Relaxed structures: PtCu2

Films of PtCu2 were cut with (001), (110) or (101) faces. Each has the bulk's composition, and bare surfaces. Indices refer to the conventional cell of the ordered crystal (I41/amd). On the cubic axes of the simpler crystal in which Cu and Pt aren't told apart, (001) is of the type {100}, (110) is of the type {110} and (101) is of the type {610}. The in-plane lattice was held at the bulk's, and all atoms relaxed.

PtCu2 (I41/amd), relaxed in r2SCAN:
{"group": "I4_1/amd", "origin": 2, "cell": {"a": 3.709, "c": 22.4}, "sites": [["Cu", "8e", 0, 0.25, 0.1246], ["Cu", "8e", 0, 0.25, 0.793], ["Pt", "8e", 0, 0.25, 0.2944]]}

PtCu2 (I41/amd), relaxed in PBEsol:
{"group": "I4_1/amd", "origin": 2, "cell": {"a": 3.691, "c": 22.284}, "sites": [["Cu", "8e", 0, 0.25, 0.1245], ["Cu", "8e", 0, 0.25, 0.793], ["Pt", "8e", 0, 0.25, 0.2942]]}

The (001) surface of PtCu2 (I41/amd), 11.1 Å film, relaxed in r2SCAN:
12
Lattice="3.7085 0 0 0 3.7085 0 0 0 22.2237" pbc="T T F"
Cu 0 0 6.514
Pt 1.854 1.854 6.521
Cu 1.854 0 8.296
Cu 0 1.854 8.296
Cu 0 0 10.147
Pt 1.854 1.854 10.123
Pt 1.854 0 12.1
Cu 0 1.854 12.077
Cu 0 0 13.928
Cu 1.854 1.854 13.928
Pt 1.854 0 15.702
Cu 0 1.854 15.71

The (001) surface of PtCu2 (I41/amd), 11.1 Å film, relaxed in PBEsol:
12
Lattice="3.6908 0 0 0 3.6908 0 0 0 22.2237" pbc="T T F"
Cu 0 0 6.535
Pt 1.845 1.845 6.544
Cu 1.845 0 8.312
Cu 0 1.845 8.312
Pt 1.845 1.845 10.132
Cu 0 0 10.153
Pt 1.845 0 12.092
Cu 0 1.845 12.071
Cu 0 0 13.911
Cu 1.845 1.845 13.912
Pt 1.845 0 15.68
Cu 0 1.845 15.688

The (110) surface of PtCu2 (I41/amd), 7.8 Å film, relaxed in r2SCAN:
36
Lattice="5.2447 0 0 -2.6223 11.2002 0 0 0 19.5246" pbc="T T F"
Cu 3.984 0.012 6.629
Cu 3.939 3.787 6.579
Pt 1.285 3.862 6.589
Pt 1.337 7.338 6.589
Cu -1.316 7.414 6.579
Cu -1.362 11.188 6.629
Pt 2.61 1.848 7.71
Cu -0.005 1.882 7.714
Cu 2.627 9.318 7.714
Pt 0.012 9.352 7.71
Cu -0.021 5.598 7.834
Cu 2.643 5.602 7.834
Cu 3.925 0.002 9.066
Cu -1.302 11.198 9.066
Cu 1.317 3.765 9.157
Pt 3.935 3.804 9.152
Pt -1.312 7.397 9.152
Cu 1.305 7.435 9.157
Pt -0.001 1.797 10.372
Cu 2.616 1.835 10.368
Cu 0.006 9.365 10.368
Pt 2.623 9.404 10.372
Cu 0.009 5.598 10.459
Cu 2.614 5.602 10.459
Cu 3.954 0.002 11.69
Cu -1.332 11.198 11.69
Cu 3.938 3.718 11.811
Pt 1.324 3.752 11.815
Pt 1.299 7.448 11.815
Cu -1.316 7.482 11.811
Pt 2.648 1.738 12.936
Cu -0.005 1.814 12.946
Cu -0.051 5.588 12.896
Cu 2.673 5.612 12.896
Cu 2.628 9.387 12.946
Pt -0.026 9.462 12.936

The (110) surface of PtCu2 (I41/amd), 7.8 Å film, relaxed in PBEsol:
36
Lattice="5.2196 0 0 -2.6098 11.1422 0 0 0 19.5246" pbc="T T F"
Cu 3.959 0.011 6.638
Pt 1.284 3.85 6.602
Cu 3.923 3.774 6.589
Pt 1.326 7.292 6.602
Cu -1.313 7.369 6.589
Cu -1.35 11.131 6.638
Pt 2.599 1.846 7.721
Cu -0.003 1.876 7.721
Pt 0.011 9.296 7.721
Cu 2.613 9.266 7.721
Cu -0.022 5.568 7.851
Cu 2.632 5.574 7.851
Cu 1.313 -0.001 9.067
Cu 3.907 0.001 9.067
Cu 1.311 3.746 9.159
Pt 3.915 3.778 9.157
Pt -1.305 7.364 9.157
Cu 1.299 7.397 9.159
Pt 0 1.793 10.368
Cu 2.604 1.825 10.366
Cu 0.006 9.317 10.366
Pt 2.61 9.349 10.368
Cu 0.008 5.57 10.457
Cu 2.602 5.572 10.457
Cu 3.937 0.003 11.673
Cu -1.327 11.139 11.673
Pt 1.316 3.725 11.803
Cu 3.918 3.695 11.804
Cu -1.308 7.448 11.804
Pt 1.294 7.418 11.803
Pt 2.631 1.721 12.922
Cu -0.008 1.798 12.936
Cu -0.045 5.56 12.887
Cu 2.654 5.582 12.887
Cu 2.618 9.345 12.936
Pt -0.021 9.421 12.922

The (101) surface of PtCu2 (I41/amd), 10.9 Å film, relaxed in r2SCAN:
36
Lattice="3.7085 0 0 -1.8543 11.3526 0 0 0 23.6018" pbc="T T F"
Pt 1.854 3.752 6.625
Cu 0 5.48 6.876
Pt 1.854 7.239 7.09
Cu 0 9.12 7.396
Cu 1.854 11.027 7.731
Cu 1.854 1.558 7.976
Cu 0 3.368 8.322
Cu 1.854 5.199 8.665
Cu 0 7.012 8.913
Pt 1.854 8.937 9.175
Cu 0 10.737 9.435
Pt 0 1.186 9.771
Pt 1.854 3.142 10.189
Cu 0 4.92 10.485
Pt 1.854 6.687 10.754
Cu 0 8.631 11.014
Cu 1.854 10.447 11.286
Cu 1.854 0.903 11.614
Cu 0 2.803 11.987
Cu 1.854 4.612 12.316
Cu 0 6.428 12.588
Pt 1.854 8.372 12.847
Cu 0 10.139 13.116
Pt 0 0.564 13.413
Pt 1.854 2.52 13.831
Cu 0 4.322 14.167
Pt 1.854 6.122 14.427
Cu 0 8.047 14.689
Cu 1.854 9.859 14.937
Cu 1.854 0.338 15.28
Cu 0 2.148 15.626
Cu 1.854 4.031 15.87
Cu 0 5.938 16.206
Pt 1.854 7.819 16.511
Cu 0 9.579 16.726
Pt 1.854 11.307 16.977

The (101) surface of PtCu2 (I41/amd), 10.9 Å film, relaxed in PBEsol:
36
Lattice="3.6908 0 0 -1.8454 11.294 0 0 0 23.6018" pbc="T T F"
Pt 1.845 3.738 6.645
Cu 0 5.46 6.892
Pt 1.845 7.21 7.116
Cu 0 9.081 7.413
Cu 1.845 10.976 7.743
Cu 1.845 1.546 7.986
Cu 0 3.348 8.332
Cu 1.845 5.175 8.68
Cu 0 6.98 8.928
Pt 1.845 8.892 9.189
Cu 0 10.682 9.452
Pt 0 1.182 9.784
Pt 1.845 3.118 10.187
Cu 0 4.895 10.485
Pt 1.845 6.661 10.758
Cu 0 8.589 11.019
Cu 1.845 10.395 11.296
Cu 1.845 0.899 11.619
Cu 0 2.788 11.983
Cu 1.845 4.586 12.306
Cu 0 6.392 12.582
Pt 1.845 8.32 12.844
Cu 0 10.086 13.117
Pt 0 0.569 13.415
Pt 1.845 2.505 13.818
Cu 0 4.299 14.15
Pt 1.845 6.089 14.413
Cu 0 8.001 14.673
Cu 1.845 9.806 14.922
Cu 1.845 0.339 15.27
Cu 0 2.141 15.615
Cu 1.845 4.005 15.859
Cu 0 5.9 16.188
Pt 1.845 7.771 16.486
Cu 0 9.521 16.709
Pt 1.845 11.243 16.956
